Relaxed structures: ZrTi2Nb2N5

In ZrTi2Nb2N5, one N atom in 25 (next to 5 Ti and 1 Zr) was replaced by C, O or As. All runs used one cell of 50 atoms, in which the atoms and the lattice relaxed.

ZrTi2Nb2N5 (I4mm), relaxed in r2SCAN:
{"group": "I4mm", "cell": {"a": 3.096, "c": 22.095}, "sites": [["N", "2a", 0, 0, 0.1009], ["N", "2a", 0, 0, 0.2999], ["N", "2a", 0, 0, 0.5022], ["N", "2a", 0, 0, 0.7045], ["N", "2a", 0, 0, 0.8931], ["Nb", "2a", 0, 0, 0.4006], ["Nb", "2a", 0, 0, 0.9925], ["Ti", "2a", 0, 0, 0.2053], ["Ti", "2a", 0, 0, 0.7962], ["Zr", "2a", 0, 0, 0.605]]}

ZrTi2Nb2N5 (I4mm), relaxed in PBEsol:
{"group": "I4mm", "cell": {"a": 3.078, "c": 21.861}, "sites": [["N", "2a", 0, 0, 0.1007], ["N", "2a", 0, 0, 0.2998], ["N", "2a", 0, 0, 0.5014], ["N", "2a", 0, 0, 0.7044], ["N", "2a", 0, 0, 0.894], ["Nb", "2a", 0, 0, 0.3999], ["Nb", "2a", 0, 0, 0.9942], ["Ti", "2a", 0, 0, 0.2047], ["Ti", "2a", 0, 0, 0.7964], ["Zr", "2a", 0, 0, 0.6046]]}

C substituting for N (next to 5 Ti and 1 Zr) in ZrTi2Nb2N5 (I4mm), 1 in 25, relaxed in r2SCAN:
{"group": "I4", "cell": {"a": 6.924, "c": 22.144}, "sites": [["C", "2a", 0, 0, 0.896], ["N", "2a", 0, 0, 0.0997], ["N", "2a", 0, 0, 0.3001], ["N", "2a", 0, 0, 0.4987], ["N", "2a", 0, 0, 0.706], ["N", "8c", 0.0985, 0.7016, 0.3954], ["N", "8c", 0.0996, 0.6992, 0.8], ["N", "8c", 0.1002, 0.6986, 0.9995], ["N", "8c", 0.1005, 0.7007, 0.2071], ["N", "8c", 0.1023, 0.7016, 0.5975], ["Nb", "2a", 0, 0, 0.1999], ["Nb", "2a", 0, 0, 0.6071], ["Nb", "8c", 0.0989, 0.6993, 0.6992], ["Nb", "8c", 0.099, 0.6966, 0.1078], ["Ti", "2a", 0, 0, 0.3946], ["Ti", "2a", 0, 0, 0.8032], ["Ti", "8c", 0.0938, 0.7072, 0.8945], ["Ti", "8c", 0.0999, 0.7019, 0.3039], ["Zr", "2a", 0, 0, 0.9968], ["Zr", "8c", 0.1007, 0.7, 0.4946]]}

C substituting for N (next to 5 Ti and 1 Zr) in ZrTi2Nb2N5 (I4mm), 1 in 25, relaxed in PBEsol:
{"group": "I4", "cell": {"a": 6.884, "c": 21.906}, "sites": [["C", "2a", 0, 0, 0.896], ["N", "2a", 0, 0, 0.1001], ["N", "2a", 0, 0, 0.3003], ["N", "2a", 0, 0, 0.4989], ["N", "2a", 0, 0, 0.7053], ["N", "8c", 0.0989, 0.7013, 0.3955], ["N", "8c", 0.0996, 0.6995, 0.8001], ["N", "8c", 0.0999, 0.6999, 0.2061], ["N", "8c", 0.1001, 0.6991, 0.9995], ["N", "8c", 0.1009, 0.7005, 0.5985], ["Nb", "2a", 0, 0, 0.2005], ["Nb", "2a", 0, 0, 0.6056], ["Nb", "8c", 0.0998, 0.6987, 0.1061], ["Nb", "8c", 0.1, 0.7001, 0.7], ["Ti", "2a", 0, 0, 0.3951], ["Ti", "2a", 0, 0, 0.8027], ["Ti", "8c", 0.0957, 0.7052, 0.895], ["Ti", "8c", 0.1004, 0.7012, 0.3035], ["Zr", "2a", 0, 0, 0.9971], ["Zr", "8c", 0.1005, 0.7, 0.4952]]}

O substituting for N (next to 5 Ti and 1 Zr) in ZrTi2Nb2N5 (I4mm), 1 in 25, relaxed in r2SCAN:
{"group": "I4", "cell": {"a": 6.936, "c": 22.052}, "sites": [["N", "2a", 0, 0, 0.0971], ["N", "2a", 0, 0, 0.3001], ["N", "2a", 0, 0, 0.4999], ["N", "2a", 0, 0, 0.707], ["N", "8c", 0.0996, 0.7006, 0.9982], ["N", "8c", 0.1002, 0.7003, 0.8006], ["N", "8c", 0.1003, 0.7009, 0.5977], ["N", "8c", 0.1025, 0.7017, 0.2072], ["N", "8c", 0.1066, 0.6986, 0.3957], ["Nb", "2a", 0, 0, 0.1991], ["Nb", "2a", 0, 0, 0.609], ["Nb", "8c", 0.1, 0.699, 0.1077], ["Nb", "8c", 0.1, 0.695, 0.6995], ["O", "2a", 0, 0, 0.8953], ["Ti", "2a", 0, 0, 0.3944], ["Ti", "2a", 0, 0, 0.7981], ["Ti", "8c", 0.1038, 0.6976, 0.3036], ["Ti", "8c", 0.1116, 0.6827, 0.8948], ["Zr", "2a", 0, 0, 0.9979], ["Zr", "8c", 0.1009, 0.7, 0.4955]]}

O substituting for N (next to 5 Ti and 1 Zr) in ZrTi2Nb2N5 (I4mm), 1 in 25, relaxed in PBEsol:
{"group": "I4", "cell": {"a": 6.9, "c": 21.79}, "sites": [["N", "2a", 0, 0, 0.0984], ["N", "2a", 0, 0, 0.2999], ["N", "2a", 0, 0, 0.5002], ["N", "2a", 0, 0, 0.7059], ["N", "8c", 0.0991, 0.6998, 0.5992], ["N", "8c", 0.1, 0.7004, 0.9983], ["N", "8c", 0.1004, 0.7004, 0.2056], ["N", "8c", 0.101, 0.7003, 0.8007], ["N", "8c", 0.1063, 0.6996, 0.3959], ["Nb", "2a", 0, 0, 0.2], ["Nb", "2a", 0, 0, 0.6067], ["Nb", "8c", 0.1009, 0.6982, 0.7007], ["Nb", "8c", 0.1014, 0.7006, 0.1053], ["O", "2a", 0, 0, 0.8955], ["Ti", "2a", 0, 0, 0.3949], ["Ti", "2a", 0, 0, 0.799], ["Ti", "8c", 0.1029, 0.6972, 0.3032], ["Ti", "8c", 0.1086, 0.6833, 0.8954], ["Zr", "2a", 0, 0, 0.998], ["Zr", "8c", 0.1008, 0.6997, 0.4961]]}

As substituting for N (next to 5 Ti and 1 Zr) in ZrTi2Nb2N5 (I4mm), 1 in 25, relaxed in r2SCAN:
{"group": "I4", "cell": {"a": 7.006, "c": 22.242}, "sites": [["As", "2a", 0, 0, 0.8984], ["N", "2a", 0, 0, 0.1086], ["N", "2a", 0, 0, 0.301], ["N", "2a", 0, 0, 0.4973], ["N", "2a", 0, 0, 0.7005], ["N", "8c", 0.0996, 0.6974, 0.0015], ["N", "8c", 0.1, 0.6949, 0.7985], ["N", "8c", 0.1055, 0.7035, 0.3958], ["N", "8c", 0.1104, 0.7113, 0.2057], ["N", "8c", 0.1148, 0.7122, 0.599], ["Nb", "2a", 0, 0, 0.2031], ["Nb", "2a", 0, 0, 0.6067], ["Nb", "8c", 0.0905, 0.682, 0.6988], ["Nb", "8c", 0.0927, 0.6765, 0.1072], ["Ti", "2a", 0, 0, 0.3928], ["Ti", "2a", 0, 0, 0.7903], ["Ti", "8c", 0.1091, 0.6979, 0.302], ["Ti", "8c", 0.1251, 0.6737, 0.8921], ["Zr", "2a", 0, 0, 0.0127], ["Zr", "8c", 0.1034, 0.7002, 0.4965]]}

As substituting for N (next to 5 Ti and 1 Zr) in ZrTi2Nb2N5 (I4mm), 1 in 25, relaxed in PBEsol:
{"group": "I4", "cell": {"a": 6.952, "c": 22.044}, "sites": [["As", "2a", 0, 0, 0.8982], ["N", "2a", 0, 0, 0.1085], ["N", "2a", 0, 0, 0.3012], ["N", "2a", 0, 0, 0.4977], ["N", "2a", 0, 0, 0.7001], ["N", "8c", 0.0998, 0.698, 0.0011], ["N", "8c", 0.1005, 0.6957, 0.7987], ["N", "8c", 0.1073, 0.7035, 0.3958], ["N", "8c", 0.1085, 0.7076, 0.2053], ["N", "8c", 0.1123, 0.7093, 0.5993], ["Nb", "2a", 0, 0, 0.2036], ["Nb", "2a", 0, 0, 0.6053], ["Nb", "8c", 0.0941, 0.6859, 0.6996], ["Nb", "8c", 0.0947, 0.6806, 0.1062], ["Ti", "2a", 0, 0, 0.3938], ["Ti", "2a", 0, 0, 0.7906], ["Ti", "8c", 0.106, 0.6992, 0.3018], ["Ti", "8c", 0.121, 0.6732, 0.8929], ["Zr", "2a", 0, 0, 0.0121], ["Zr", "8c", 0.103, 0.7001, 0.4965]]}
